Relaxed structures: ScPd5Te

One point defect at a time was put into ScPd5Te: Sc vacancy; C interstitial. The perfect cell has 28 atoms. Its lattice was held, and the atoms relaxed.

ScPd5Te (P4/mmm), relaxed in OFR2 (VASP):
{"group": "P4/mmm", "cell": {"a": 4.029, "c": 7.385}, "sites": [["Pd", "1c", 0.5, 0.5, 0], ["Pd", "4i", 0, 0.5, 0.2607], ["Sc", "1a", 0, 0, 0], ["Te", "1d", 0.5, 0.5, 0.5]]}

A neutral Sc vacancy in ScPd5Te (P4/mmm), 28-atom cell, relaxed in r2SCAN (our DFT code):
{"group": "I4/mmm", "cell": {"a": 8.13, "c": 14.767}, "sites": [["Pd", "8h", 0.2498, 0.2498, 0.5], ["Pd", "16n", 0, 0.246, 0.1279], ["Pd", "16n", 0, 0.2514, 0.369], ["Sc", "2b", 0, 0, 0.5], ["Sc", "4c", 0, 0.5, 0], ["Te", "8f", 0.25, 0.25, 0.25]]}

A neutral Sc vacancy in ScPd5Te (P4/mmm), 28-atom cell, relaxed in PBEsol (our DFT code):
{"group": "I4/mmm", "cell": {"a": 8.028, "c": 14.755}, "sites": [["Pd", "8h", 0.2494, 0.2494, 0], ["Pd", "16n", 0, 0.2458, 0.1287], ["Pd", "16n", 0, 0.2514, 0.3688], ["Sc", "2b", 0, 0, 0.5], ["Sc", "4c", 0, 0.5, 0], ["Te", "8f", 0.25, 0.25, 0.25]]}

A neutral Sc vacancy in ScPd5Te (P4/mmm), 28-atom cell, relaxed in OFR2 (VASP):
{"group": "I4/mmm", "cell": {"a": 8.058, "c": 14.77}, "sites": [["Pd", "8h", 0.2495, 0.2495, 0], ["Pd", "16n", 0, 0.2454, 0.128], ["Pd", "16n", 0, 0.2515, 0.3691], ["Sc", "2b", 0, 0, 0.5], ["Sc", "4c", 0, 0.5, 0], ["Te", "8f", 0.25, 0.25, 0.25]]}

A neutral C interstitial in ScPd5Te (P4/mmm), 28-atom cell, relaxed in r2SCAN (our DFT code):
{"group": "Immm", "cell": {"a": 8.13, "b": 8.13, "c": 14.767}, "sites": [["C", "2c", 0, 0, 0.5], ["Pd", "4g", 0, 0.2442, 0], ["Pd", "4h", 0, 0.2528, 0.5], ["Pd", "4i", 0, 0, 0.1344], ["Pd", "4i", 0, 0, 0.3609], ["Pd", "4j", 0, 0.5, 0.1308], ["Pd", "4j", 0, 0.5, 0.3743], ["Pd", "16o", 0.2479, 0.2477, 0.1322], ["Sc", "4e", 0.245, 0, 0], ["Sc", "4f", 0.2299, 0.5, 0], ["Te", "8l", 0, 0.2555, 0.2501]]}

A neutral C interstitial in ScPd5Te (P4/mmm), 28-atom cell, relaxed in PBEsol (our DFT code):
{"group": "Immm", "cell": {"a": 8.028, "b": 8.028, "c": 14.755}, "sites": [["C", "2c", 0, 0, 0.5], ["Pd", "4g", 0, 0.244, 0], ["Pd", "4h", 0, 0.2533, 0.5], ["Pd", "4i", 0, 0, 0.1346], ["Pd", "4i", 0, 0, 0.3621], ["Pd", "4j", 0, 0.5, 0.1316], ["Pd", "4j", 0, 0.5, 0.3732], ["Pd", "16o", 0.2481, 0.2483, 0.1325], ["Sc", "4e", 0.2454, 0, 0], ["Sc", "4f", 0.2282, 0.5, 0], ["Te", "8l", 0, 0.2551, 0.2503]]}

A neutral C interstitial in ScPd5Te (P4/mmm), 28-atom cell, relaxed in OFR2 (VASP):
{"group": "Immm", "cell": {"a": 8.058, "b": 8.058, "c": 14.77}, "sites": [["C", "2c", 0, 0, 0.5], ["Pd", "4g", 0, 0.2442, 0], ["Pd", "4h", 0, 0.2544, 0.5], ["Pd", "4i", 0, 0, 0.1339], ["Pd", "4i", 0, 0, 0.3614], ["Pd", "4j", 0, 0.5, 0.1314], ["Pd", "4j", 0, 0.5, 0.3733], ["Pd", "16o", 0.2481, 0.2481, 0.1321], ["Sc", "4e", 0.2455, 0, 0], ["Sc", "4f", 0.2282, 0.5, 0], ["Te", "8l", 0, 0.255, 0.2501]]}
